Relaxed structures: ScTaO4

In ScTaO4, a fraction x of the Ta atoms was replaced by Nb. Every composition used one cell of 12 atoms with 2 of these sites, and the atoms and the lattice relaxed.

Sc2TaNbO8 (C2), relaxed in r2SCAN:
{"group": "C2", "cell": {"a": 6.8, "b": 10.58, "c": 4.94, "beta": 132.14}, "sites": [["Nb", "2a", 0, 0.6102, 0], ["O", "4c", 0.1781, 0.2866, 0.4241], ["O", "4c", 0.1783, 0.7124, 0.9193], ["O", "4c", 0.2441, 0.9664, 0.0159], ["O", "4c", 0.2464, 0.533, 0.4776], ["Sc", "2a", 0, 0.1303, 0], ["Sc", "2b", 0, 0.8685, 0.5], ["Ta", "2b", 0, 0.3941, 0.5]]}
